MgCoTe4 (P21/c)

This crystal was built from MgNiTe4 (P21/c; itself made from NiTe2 by substitution) by replacing Ni by Co.

How was it computed?
The geometry is from PBEsol (VASP, 500 eV cutoff) under symmetry constraints. Values from the machine-learned potential SevenNet-0 follow a separate relaxation.

Computing times, on virtual CPUs of a shared server
Method | k-points | One run
PBEsol (VASP) | 5×5×5 | 2.8 min on 8 CPUs
SevenNet-0 | n/a | under 1 s on 1 CPU
One run is the wall time to compute the 12-atom cell from scratch, at fixed geometry with those k-points, plus any analysis of its bands, orbitals and charges, which differs between methods.

The density of states is a broadened average over interpolated bands, and can be 20% or more from the value at the Fermi level itself. The spins were started parallel, and another order may lie lower.

Where are the atoms?
data_MgCoTe4
_symmetry_space_group_name_H-M 'P21/c'
_symmetry_Int_Tables_number 14
_cell_length_a 6.694
_cell_length_b 6.548
_cell_length_c 6.59
_cell_angle_alpha 90
_cell_angle_beta 91.05
_cell_angle_gamma 90
loop_
_atom_site_label
_atom_site_fract_x
_atom_site_fract_y
_atom_site_fract_z
Mg1 0 0 0
Co1 0.5 0 0.5
Te1 0.4019 0.357 0.3569
Te2 0.8503 0.396 0.1081

What is known of its stability?
At 0 K, SevenNet-0 finds no imaginary vibration at the zone centre.

What does the calculation predict?
Formation energy (eV/atom): PBEsol gives −0.329, SevenNet-0 gives −0.348
Spin moment per atom (μB): PBEsol gives 0.12
Volume per atom (Å³): PBEsol gives 24.07, SevenNet-0 gives 24.82
Bulk modulus (GPa): SevenNet-0 gives 55
Density of states within 0.4 eV of E_F (states/eV per atom): PBEsol gives 0.45

It has no band gap in PBEsol, and the states at the Fermi level are mainly Co d and Te p.